Relaxed structures: Ga2NP

A uniaxial stress strained Ga2NP along [001]. Positive strain is tensile. Indices refer to the conventional cell of the ordered crystal (Cm). The atoms and the rest of the lattice relaxed, so that the only stress is the imposed one.

Ga2NP (Cm), relaxed in PBEsol (Quantum ESPRESSO):
{"group": "Cm", "cell": {"a": 12.908, "b": 3.518, "c": 6.081, "beta": 117.05}, "sites": [["Ga", "2a", 0.0026, 0, 0.6892], ["Ga", "2a", 0.2303, 0.5, 0.0301], ["Ga", "2a", 0.268, 0, 0.6365], ["Ga", "2a", 0.4995, 0, 0.1387], ["N", "2a", 0.1787, 0, 0.8441], ["N", "2a", 0.4463, 0, 0.7817], ["P", "2a", 0.1963, 0.5, 0.3727], ["P", "2a", 0.4284, 0.5, 0.2571]]}

Ga2NP (Cm), +0.5% uniaxial strain along [001], relaxed in PBEsol (Quantum ESPRESSO):
{"group": "Cm", "cell": {"a": 12.914, "b": 3.513, "c": 6.111, "beta": 117.2}, "sites": [["Ga", "2a", 0.0024, 0, 0.6892], ["Ga", "2a", 0.2305, 0.5, 0.0304], ["Ga", "2a", 0.2675, 0, 0.6362], ["Ga", "2a", 0.4994, 0, 0.1382], ["N", "2a", 0.1788, 0, 0.8438], ["N", "2a", 0.4462, 0, 0.7822], ["P", "2a", 0.1965, 0.5, 0.3719], ["P", "2a", 0.4287, 0.5, 0.2581]]}

Ga2NP (Cm), +1% uniaxial strain along [001], relaxed in PBEsol (Quantum ESPRESSO):
{"group": "Cm", "cell": {"a": 12.92, "b": 3.508, "c": 6.142, "beta": 117.35}, "sites": [["Ga", "2a", 0.0007, 0.5, 0.8622], ["Ga", "2a", 0.233, 0.5, 0.3642], ["Ga", "2a", 0.2692, 0, 0.9693], ["Ga", "2a", 0.4978, 0.5, 0.3107], ["N", "2a", 0.054, 0.5, 0.2172], ["N", "2a", 0.3212, 0.5, 0.1564], ["P", "2a", 0.0709, 0, 0.741], ["P", "2a", 0.3033, 0, 0.6289]]}

Ga2NP (Cm), +1.5% uniaxial strain along [001], relaxed in PBEsol (Quantum ESPRESSO):
{"group": "Cm", "cell": {"a": 12.923, "b": 3.502, "c": 6.172, "beta": 117.5}, "sites": [["Ga", "2a", 0.0021, 0, 0.6893], ["Ga", "2a", 0.231, 0.5, 0.031], ["Ga", "2a", 0.2666, 0, 0.6356], ["Ga", "2a", 0.4993, 0, 0.1372], ["N", "2a", 0.1789, 0, 0.8434], ["N", "2a", 0.4459, 0, 0.7833], ["P", "2a", 0.1969, 0.5, 0.3705], ["P", "2a", 0.4294, 0.5, 0.2597]]}

Ga2NP (Cm), +1.5% uniaxial strain along [001], other dimensions held, relaxed in PBEsol (Quantum ESPRESSO):
{"group": "Cm", "cell": {"a": 12.948, "b": 3.518, "c": 6.172, "beta": 117.4}, "sites": [["Ga", "2a", 0.0023, 0, 0.6895], ["Ga", "2a", 0.231, 0.5, 0.0313], ["Ga", "2a", 0.2666, 0, 0.6353], ["Ga", "2a", 0.4991, 0, 0.137], ["N", "2a", 0.179, 0, 0.8439], ["N", "2a", 0.4459, 0, 0.783], ["P", "2a", 0.1966, 0.5, 0.3709], ["P", "2a", 0.4294, 0.5, 0.2592]]}
